Relaxed structures: YGaO3

In YGaO3, one Ga atom in 6 was replaced by Sb or Au. All runs used one cell of 30 atoms, in which the atoms and the lattice relaxed.

YGaO3 (P63cm), relaxed in HSE12:
{"group": "P6_3cm", "cell": {"a": 6.037, "c": 11.571}, "sites": [["Ga", "6c", 0, 0.3343, 0.2739], ["O", "2a", 0, 0, 0.2951], ["O", "4b", "1/3", "2/3", 0.2568], ["O", "6c", 0, 0.3081, 0.1119], ["O", "6c", 0, 0.3581, 0.4352], ["Y", "2a", 0, 0, 0.0002], ["Y", "4b", "1/3", "2/3", 0.0401]]}

Sb substituting for Ga in YGaO3 (P63cm), 1 in 6, relaxed in HSE06:
30
Lattice="6.1524 0 -0.0446 -3.0762 5.2789 0.0223 -0.0865 0 11.7292" pbc="T T T"
Y 3.165 1.781 0.343
Y 0.089 3.498 0.365
O 2.059 0 1.056
O -0.899 1.65 1.309
O 2.177 3.628 1.287
O 3.068 1.774 2.957
O -0.009 3.505 2.979
Sb 1.973 0 3.171
Ga 5.005 1.761 3.199
Ga 1.928 3.518 3.221
O 5.461 0 3.61
O 1.916 3.266 5.132
O 2.185 0 5.233
O -1.16 2.013 5.154
Y 6.042 0 5.851
Y 3.031 1.776 6.381
Y -0.045 3.503 6.404
O 4.249 0 7.166
O 0.894 1.61 7.199
O -2.182 3.669 7.221
O 3.037 1.749 8.86
O -0.04 3.53 8.882
Ga 4.072 0 9.039
Ga 0.989 1.743 9.059
Ga -2.088 3.536 9.082
O -0.025 0 9.338
O 3.982 0 10.901
O 1.067 1.888 10.924
O -2.009 3.391 10.946
Y -0.029 0 11.704

Sb substituting for Ga in YGaO3 (P63cm), 1 in 6, relaxed in PBEsol:
30
Lattice="6.1131 0 -0.038 -3.0566 5.2627 0.019 -0.0731 0 11.7782" pbc="T T T"
Y 3.125 1.779 0.373
Y 0.068 3.484 0.392
O 1.986 0 1.073
O -0.903 1.618 1.292
O 2.154 3.645 1.273
O 3.101 1.847 2.948
O 0.044 3.416 2.967
Sb 1.967 0 3.206
Ga 5.035 1.767 3.209
Ga 1.978 3.495 3.228
O 5.684 0 3.572
O -1.156 1.961 5.177
O 1.901 3.302 5.158
O 2.135 0 5.304
Y 6.012 0 5.905
Y 3.003 1.771 6.423
Y -0.053 3.492 6.442
O 4.209 0 7.204
O 0.88 1.609 7.232
O 3.937 3.653 7.213
O 3.009 1.747 8.882
O -0.047 3.515 8.901
Ga 4.033 0 9.088
Ga 0.978 1.747 9.106
Ga -2.079 3.516 9.125
O -0.034 0 9.38
O 3.92 0 10.956
O 1.059 1.895 10.976
O -1.998 3.367 10.995
Y -0.041 0 11.732

Sb substituting for Ga in YGaO3 (P63cm), 1 in 6, relaxed in r2SCAN:
30
Lattice="6.1491 0 -0.044 -3.0746 5.2845 0.022 -0.0851 0 11.7557" pbc="T T T"
Y 3.165 1.784 0.349
Y 0.09 3.5 0.371
O 2.054 0 1.065
O -0.894 1.644 1.313
O 2.18 3.64 1.291
O 3.065 1.786 2.956
O -0.01 3.498 2.978
Sb 1.967 0 3.181
Ga 5.003 1.769 3.205
Ga 1.929 3.516 3.227
O 5.437 0 3.619
O 1.914 3.264 5.14
O 2.189 0 5.247
O -1.16 2.02 5.162
Y 6.04 0 5.858
Y 3.033 1.778 6.401
Y -0.042 3.506 6.423
O 4.253 0 7.187
O 0.893 1.606 7.219
O -2.181 3.679 7.241
O 3.039 1.752 8.879
O -0.036 3.533 8.901
Ga 4.074 0 9.061
Ga 0.991 1.745 9.081
Ga -2.083 3.54 9.103
O -0.023 0 9.36
O 3.973 0 10.923
O 1.071 1.892 10.946
O -2.003 3.392 10.968
Y -0.029 0 11.727

Sb substituting for Ga in YGaO3 (P63cm), 1 in 6, relaxed in HSE12:
30
Lattice="6.143 0 -0.0445 -3.0715 5.271 0.0222 -0.0865 0 11.6906" pbc="T T T"
Y 3.163 1.778 0.339
Y 0.091 3.493 0.361
O 2.063 0 1.053
O -0.896 1.651 1.309
O 2.176 3.62 1.287
O 3.055 1.759 2.947
O -0.017 3.512 2.97
Sb 1.97 0 3.158
Ga 4.986 1.756 3.188
Ga 1.915 3.515 3.21
O 5.411 0 3.607
O -1.156 2.018 5.134
O 1.915 3.253 5.112
O 2.19 0 5.21
Y 6.035 0 5.827
Y 3.031 1.773 6.358
Y -0.041 3.498 6.381
O 4.247 0 7.143
O 0.896 1.606 7.175
O -2.176 3.665 7.197
O 3.035 1.746 8.834
O -0.036 3.525 8.856
Ga 4.07 0 9.009
Ga 0.99 1.738 9.029
Ga -2.082 3.533 9.051
O -0.022 0 9.306
O 3.981 0 10.865
O 1.068 1.883 10.887
O -2.004 3.388 10.909
Y -0.026 0 11.67

Au substituting for Ga in YGaO3 (P63cm), 1 in 6, relaxed in HSE06:
30
Lattice="6.083 0 -0.0022 -3.0415 5.3371 0.0011 -0.0043 0 11.5884" pbc="T T T"
Y 6.077 0 0.036
Y 3.066 1.818 0.382
Y 0.025 3.52 0.383
O 2.021 0 1.207
O 5.116 1.649 1.257
O 2.075 3.688 1.258
O 2.978 1.948 2.957
O -0.064 3.389 2.959
Au 2.372 0 3.144
Ga 4.974 1.738 3.191
Ga 1.932 3.599 3.192
O 5.676 0 3.475
O 2.275 0 5.108
O -1.114 1.952 5.096
O 1.927 3.385 5.095
Y 6.053 0 5.755
Y 3.056 1.806 6.311
Y 0.014 3.531 6.313
O 4.222 0 7.105
O 0.933 1.61 7.093
O -2.108 3.727 7.095
O 3.059 1.801 8.782
O 0.017 3.536 8.783
Ga 4.091 0 8.96
Ga 1.024 1.756 8.962
Ga -2.017 3.582 8.963
O 0.028 0 9.238
O 3.934 0 10.809
O 1.085 1.876 10.833
O -1.956 3.461 10.835

Au substituting for Ga in YGaO3 (P63cm), 1 in 6, relaxed in PBEsol:
30
Lattice="6.0855 0 -0.0107 -3.0427 5.2786 0.0054 -0.0205 0 11.6201" pbc="T T T"
Y 3.074 1.787 0.447
Y 0.031 3.491 0.452
O 1.897 0 1.22
O 2.119 3.675 1.249
O -0.924 1.603 1.255
O 3.13 1.931 2.909
O 0.088 3.347 2.914
Au 2.026 0 3.183
Ga 5.061 1.761 3.179
Ga 2.018 3.517 3.184
O 5.866 0 3.482
O 2.156 0 5.147
O 4.972 1.913 5.09
O 1.929 3.365 5.096
Y 6.036 0 5.823
Y 3.031 1.782 6.311
Y -0.012 3.497 6.316
O 4.186 0 7.105
O 0.919 1.609 7.117
O -2.124 3.669 7.122
O 3.032 1.767 8.773
O -0.01 3.511 8.778
Ga 4.032 0 8.988
Ga 1.005 1.759 8.996
Ga -2.038 3.52 9.001
O 6.064 0 9.24
O 3.876 0 10.855
O 1.089 1.885 10.866
O -1.954 3.393 10.871
Y 6.052 0 11.585

Au substituting for Ga in YGaO3 (P63cm), 1 in 6, relaxed in r2SCAN:
30
Lattice="6.0826 0 -0.0002 -3.0413 5.3423 0.0001 -0.0004 0 11.6186" pbc="T T T"
Y 6.075 0 0.031
Y 3.063 1.82 0.392
Y 0.022 3.523 0.392
O 2.002 0 1.207
O 5.119 1.642 1.265
O 2.077 3.7 1.265
O 2.991 1.966 2.953
O -0.05 3.376 2.954
Au 2.358 0 3.157
Ga 4.979 1.738 3.2
Ga 1.938 3.604 3.2
O 5.692 0 3.484
O 2.276 0 5.134
O -1.114 1.956 5.104
O 1.928 3.386 5.104
Y 6.057 0 5.771
Y 3.059 1.809 6.335
Y 0.017 3.534 6.335
O 4.228 0 7.129
O 0.932 1.607 7.117
O -2.109 3.735 7.117
O 3.062 1.803 8.803
O 0.02 3.54 8.803
Ga 4.091 0 8.987
Ga 1.027 1.758 8.987
Ga -2.015 3.584 8.987
O 0.03 0 9.263
O 3.926 0 10.836
O 1.09 1.884 10.858
O -1.951 3.458 10.858

Au substituting for Ga in YGaO3 (P63cm), 1 in 6, relaxed in HSE12:
30
Lattice="6.07 0 -0.0026 -3.035 5.3261 0.0013 -0.0051 0 11.564" pbc="T T T"
Y 6.064 0 0.038
Y 3.06 1.814 0.377
Y 0.025 3.512 0.378
O 2.02 0 1.206
O 5.105 1.648 1.255
O 2.07 3.678 1.257
O 2.97 1.942 2.957
O -0.065 3.384 2.958
Au 2.37 0 3.136
Ga 4.963 1.737 3.183
Ga 1.928 3.589 3.184
O 5.657 0 3.464
O 2.271 0 5.094
O -1.112 1.948 5.084
O 1.923 3.378 5.083
Y 6.039 0 5.742
Y 3.048 1.802 6.297
Y 0.013 3.524 6.298
O 4.212 0 7.091
O 0.931 1.607 7.08
O -2.104 3.719 7.081
O 3.052 1.797 8.767
O 0.017 3.529 8.768
Ga 4.083 0 8.941
Ga 1.021 1.751 8.942
Ga -2.014 3.575 8.944
O 0.027 0 9.216
O 3.926 0 10.784
O 1.082 1.87 10.808
O -1.953 3.456 10.81
